Triclinic V2InSe2O10 from first principles

The starting structure is that of Cu2TlSe2O10 (C2/m), with Cu replaced by V, and Tl replaced by In.

VASP relaxed the atoms and the lattice in PBE+U, with PBE PAW potentials (O, V_pv, Se, In_d), a 520 eV cutoff, Gaussian smearing of 0.05 eV, U = 3.25 eV on V d and 5×5×3 k-points along the computed cell's own vectors. r2SCAN was run once at that geometry, with no U, from the same starting spins. The spins are collinear and spin–orbit coupling is left out, so no moment has an orbital part. An atom's moment is the part within a sphere round it, so the atoms' moments needn't add up to the cell's. In a test, such moments on V to Ni lay typically 0.2 to 0.4 μB from measured ordered moments. In a test, a search of spin orders like the one below ended with antiparallel spins for three in four known antiferromagnets, and with parallel ones for seven in eight ferromagnets.

Computing times, on virtual CPUs of a shared Intel Xeon server
Method | k-points | Work | Runs | Total CPU time
PBE+U (VASP) | 5×5×3 | 1 cell of 15 atoms, relaxed | 19 | 10 h
r2SCAN (VASP) | 5×5×3 | 1 cell of 15 atoms, fixed geometry | 1 | 51 min
A total includes any relaxation, mostly from another method's geometry, and further runs for band edges, spin states, other properties or references, whose cells and meshes can differ.

The atoms moved far, or the cell changed much in shape, as it relaxed. So its bonds may not be those of the starting structure. The relaxed crystal lies within 0.1 Å of the higher symmetry P-1. In a test of crystals so near a higher symmetry, about one in twenty had stopped over 1 meV per atom short of its minimum. The PBE+U formation energy is against the pure elements, each relaxed by the same method but with no U on V. It includes the fitted corrections of Wang et al. (2021) that the Materials Project uses: −0.687 eV for each O and −1.700 eV for each V. In a test on known compounds, such values lay typically 0.05 eV per atom from measured enthalpies, and over 0.18 in one case of ten. It doesn't show whether the crystal is stable against other compounds.

The crystal is triclinic (P1). Its 15-atom cell in POSCAR format:
V2InSe2O10
1.0
4.6273 -3.1118 0.4209
4.6063 3.0836 0.4424
-3.4919 0.0393 7.9461
O V Se In
10 2 2 1
Direct
0.8382 0.83 0.8786
0.1632 0.1664 0.1178
0.84 0.8321 0.5629
0.1614 0.1639 0.4337
0.282 0.8298 0.7957
0.825 0.2764 0.7949
0.7194 0.1671 0.2007
0.1762 0.72 0.2015
0.3081 0.3388 0.9305
0.6931 0.6585 0.0659
0.0006 0.498 0.9982
0.5005 0.9985 0.9982
0.9491 0.9435 0.7517
0.0523 0.0528 0.2449
0.5025 0.5002 0.4982

Spin moments in μB, in the same order of atoms:
PBE+U: 0.01 0.01 0.00 0.00 −0.01 0.00 −0.01 0.00 −0.08 −0.08 1.12 1.88 0.01 0.01 0.00
r2SCAN: 0.02 0.02 0.00 0.00 0.00 0.00 0.00 0.00 −0.18 −0.18 1.27 1.82 0.02 0.02 0.00

Property | Method and value
Net spin moment of the 15-atom cell | PBE+U gives 3.00 μB, r2SCAN gives 3.00 μB
Formation energy | PBE+U gives −1.579 eV/atom
Volume | PBE+U gives 15.77 Å³ per atom

In PBE+U the state given has parallel spins, and a gap at the computed k-points. Its spins started with sizes of 3 μB on V. The crystal was first relaxed from a start with parallel spins, and one other pattern of signs was then tried at that geometry. The first state was taken further. The other had antiparallel spins that cancel, and lay 54 meV per atom of V above it. An order that wasn't tried may lie lower. While the symmetry was kept, the lowest of these states had partly filled d levels and no gap. So it was relaxed again with no symmetry, which lets the d orbitals fill otherwise. That lowered it by 18 meV per atom, and gave the structure and values here. The orders weren't compared again. Any distortions of under 0.02 Å were then averaged out. The crystal started in the space group C2/m and ended in P1. That change may belong to this one state at 0 K, and need not be seen in a sample.